Relaxed structures: Y3IrPd2Al3

One point defect at a time was put into Y3IrPd2Al3: Y-on-Al antisite; Al-on-Y antisite. The perfect cell has 27 atoms. Its lattice was held, and the atoms relaxed.

A neutral Y-on-Al antisite in Y3IrPd2Al3 (P31m), 27-atom cell, relaxed in r2SCAN:
27
Lattice="3.5176 6.0926 -4.1324 3.5176 -6.0926 -4.1324 -7.0351 0 -4.1324" pbc="T T T"
Al -0.79 -1.477 -10.323
Al 1.674 -0.054 -10.323
Y -0.862 1.494 -10.316
Y -1.982 -3.56 -8.338
Y 1.48 -2.564 -8.286
Y 4.074 -0.064 -8.338
Y -2.95 -0.064 -8.227
Ir 0.046 -0.08 -8.25
Y 1.53 2.523 -8.227
Y -2.115 3.663 -8.147
Pd -0.032 -4.054 -6.211
Pd 3.527 -1.999 -6.211
Pd -3.514 -1.922 -6.169
Al -0.829 -1.409 -6.196
Al 1.635 0.014 -6.196
Al -0.793 1.374 -6.246
Pd -3.495 1.979 -6.211
Pd 3.421 2.082 -6.169
Pd 0.033 4.017 -6.211
Y 1.389 -2.405 -4.255
Y -2.895 -0.006 -4.095
Ir -0.019 0.033 -4.128
Y 1.453 2.504 -4.095
Al -0.796 -1.408 -2.075
Al 1.617 -0.014 -2.075
Al -0.813 1.408 -2.03
Ir 0.006 -0.011 -0.016

A neutral Y-on-Al antisite in Y3IrPd2Al3 (P31m), 27-atom cell, relaxed in PBEsol:
27
Lattice="3.4894 6.0439 -4.0996 3.4894 -6.0439 -4.0996 -6.9788 0 -4.0996" pbc="T T T"
Al -0.797 -1.482 -10.243
Al 1.682 -0.051 -10.243
Y -0.85 1.472 -10.232
Y -1.97 -3.531 -8.266
Y 4.043 -0.06 -8.266
Y 1.467 -2.541 -8.222
Y -2.926 -0.059 -8.161
Ir 0.047 -0.082 -8.182
Y 1.514 2.504 -8.161
Y -2.095 3.628 -8.094
Pd -0.025 -4.021 -6.158
Pd 3.495 -1.989 -6.158
Al -0.8 1.386 -6.195
Pd -3.468 1.971 -6.163
Pd 0.027 3.989 -6.163
Pd -3.485 -1.914 -6.123
Al -0.833 -1.418 -6.144
Al 1.645 0.013 -6.144
Pd 3.4 2.062 -6.123
Y 1.38 -2.39 -4.206
Y -2.876 -0.002 -4.069
Ir -0.019 0.032 -4.097
Y 1.44 2.49 -4.069
Al -0.809 -1.409 -2.06
Al 1.625 -0.004 -2.06
Al -0.82 1.42 -2.016
Ir 0.009 -0.015 -0.016

A neutral Al-on-Y antisite in Y3IrPd2Al3 (P31m), 27-atom cell, relaxed in r2SCAN:
27
Lattice="3.5176 6.0926 -4.1324 3.5176 -6.0926 -4.1324 -7.0351 0 -4.1324" pbc="T T T"
Al -0.783 1.356 -10.37
Al -0.83 -1.43 -10.31
Al 1.654 0.004 -10.31
Y 1.446 -2.505 -8.316
Y -2.961 -0.023 -8.298
Ir 0.01 -0.017 -8.258
Y 1.501 2.553 -8.298
Ir -3.453 5.98 -8.257
Y -2.111 -3.599 -8.245
Y 4.172 0.028 -8.245
Y -2.029 3.514 -8.205
Pd -3.741 -2.129 -6.342
Pd 3.714 2.175 -6.342
Al -0.815 -1.407 -6.202
Al 1.626 0.002 -6.202
Al -0.794 1.376 -6.2
Pd -3.534 2.007 -6.194
Pd 0.029 4.063 -6.194
Pd 0.212 -3.883 -6.063
Pd 3.257 -2.125 -6.063
Al 1.308 -2.265 -4.127
Y -2.916 0.009 -4.123
Ir 0.012 -0.02 -4.147
Y 1.45 2.53 -4.123
Al -0.781 -1.425 -2.088
Al 1.624 -0.036 -2.088
Al -0.784 1.358 -2.018

A neutral Al-on-Y antisite in Y3IrPd2Al3 (P31m), 27-atom cell, relaxed in PBEsol:
27
Lattice="3.4894 6.0439 -4.0996 3.4894 -6.0439 -4.0996 -6.9788 0 -4.0996" pbc="T T T"
Al -0.797 1.381 -10.303
Al -0.846 -1.433 -10.227
Al 1.664 0.016 -10.227
Y -2.084 -3.576 -8.186
Y 1.43 -2.477 -8.232
Y -2.936 -0.007 -8.23
Ir 0.002 -0.003 -8.195
Y 4.139 0.017 -8.186
Y 1.474 2.539 -8.23
Ir -3.427 5.936 -8.191
Y -2.015 3.49 -8.147
Pd -3.667 -2.088 -6.285
Pd 3.642 2.132 -6.285
Al -0.838 -1.41 -6.16
Al 1.64 0.02 -6.16
Al -0.802 1.389 -6.138
Pd -3.495 1.997 -6.139
Pd 0.018 4.025 -6.139
Pd 0.168 -3.883 -6.029
Pd 3.279 -2.088 -6.029
Al 1.329 -2.303 -4.101
Y -2.885 0.008 -4.086
Ir 0.028 -0.048 -4.114
Y 1.435 2.502 -4.086
Al -0.789 -1.435 -2.067
Al 1.637 -0.034 -2.067
Al -0.794 1.375 -1.999
